Relaxed structures: Na2TlInF6

Shear strain was applied to Na2TlInF6 between [0001] and [11-20]. The strain is the decrease of the right angle between them, in hundredths of a radian. Indices refer to the conventional cell of the ordered crystal (R3). Only the atoms relaxed in the strained cells.

Na2TlInF6 (R3), relaxed in PBEsol:
{"group": "R3", "cell": {"a": 5.916, "c": 16.003}, "sites": [["F", "9b", 0.0254, 0.3583, 0.9156], ["F", "9b", 0.0963, 0.7233, 0.0647], ["In", "3a", 0, 0, 0.3119], ["Na", "3a", 0, 0, 0.5151], ["Na", "3a", 0, 0, 0.9994], ["Tl", "3a", 0, 0, 0.787]]}

Na2TlInF6 (R3), +1.5% shear strain between [0001] and [11-20], relaxed in r2SCAN:
10
Lattice="-5.2772 2.9031 1.6991 -5.2993 -0.0398 -3.3982 -5.3213 -2.9827 1.6991" pbc="T T T"
F -9.263 0.818 -1.811
F -6.345 -0.51 -1.516
Na -15.852 -0.124 -0.002
Tl -12.446 -0.083 -0.003
Na -8.177 -0.069 -0.002
In -4.966 -0.037 0.001
F -9.295 -2.08 0.131
F -6.349 1.504 0.363
F -6.354 -1.12 1.157
F -9.256 1.038 1.682

Na2TlInF6 (R3), +1.5% shear strain between [0001] and [11-20], relaxed in PBEsol:
10
Lattice="-5.3123 2.9178 1.7077 -5.3345 -0.04 -3.4153 -5.3567 -2.9978 1.7077" pbc="T T T"
F -9.31 0.837 -1.843
Na -10.637 2.873 -1.708
F -6.367 -0.58 -1.504
Tl -12.594 -0.084 -0.003
Na -8.243 -0.069 -0.002
In -4.992 -0.037 0.001
F -9.342 -2.119 0.13
F -6.369 1.53 0.297
F -6.375 -1.075 1.212
F -9.304 1.055 1.713

Na2TlInF6 (R3), +3% shear strain between [0001] and [11-20], relaxed in r2SCAN:
10
Lattice="-5.2552 2.8633 1.6991 -5.2993 -0.0796 -3.3982 -5.3434 -3.0225 1.6991" pbc="T T T"
F -9.256 0.74 -1.816
F -6.341 -0.555 -1.517
Na -15.852 -0.248 -0.003
Tl -12.443 -0.166 -0.006
Na -8.178 -0.137 -0.005
In -4.966 -0.073 0.001
F -9.318 -2.149 0.134
F -6.349 1.464 0.37
F -6.359 -1.159 1.154
F -9.242 0.958 1.687

Na2TlInF6 (R3), +3% shear strain between [0001] and [11-20], relaxed in PBEsol:
10
Lattice="-5.2902 2.8777 1.7077 -5.3345 -0.08 -3.4153 -5.3789 -3.0378 1.7077" pbc="T T T"
F -9.303 0.758 -1.847
Na -10.614 2.789 -1.709
F -6.364 -0.625 -1.504
Tl -12.59 -0.167 -0.005
Na -8.244 -0.137 -0.005
In -4.992 -0.073 0.001
F -9.366 -2.19 0.132
F -6.368 1.49 0.304
F -6.38 -1.115 1.208
F -9.29 0.975 1.716

Na2TlInF6 (R3), +4.5% shear strain between [0001] and [11-20], relaxed in r2SCAN:
10
Lattice="-5.2332 2.8235 1.6991 -5.2993 -0.1194 -3.3982 -5.3654 -3.0623 1.6991" pbc="T T T"
F -9.249 0.661 -1.82
F -6.337 -0.599 -1.517
Na -15.85 -0.372 -0.005
Tl -12.437 -0.248 -0.009
Na -8.18 -0.206 -0.007
In -4.967 -0.11 0.001
F -9.342 -2.219 0.137
F -6.348 1.424 0.377
F -6.364 -1.199 1.152
F -9.228 0.878 1.69

Na2TlInF6 (R3), +4.5% shear strain between [0001] and [11-20], relaxed in PBEsol:
10
Lattice="-5.268 2.8377 1.7077 -5.3345 -0.12 -3.4153 -5.4011 -3.0778 1.7077" pbc="T T T"
F -9.296 0.679 -1.851
Na -10.59 2.705 -1.709
F -6.362 -0.669 -1.504
Tl -12.583 -0.249 -0.007
Na -8.246 -0.206 -0.007
In -4.994 -0.11 0.001
F -9.39 -2.261 0.134
F -6.366 1.451 0.312
F -6.386 -1.156 1.205
F -9.277 0.895 1.719
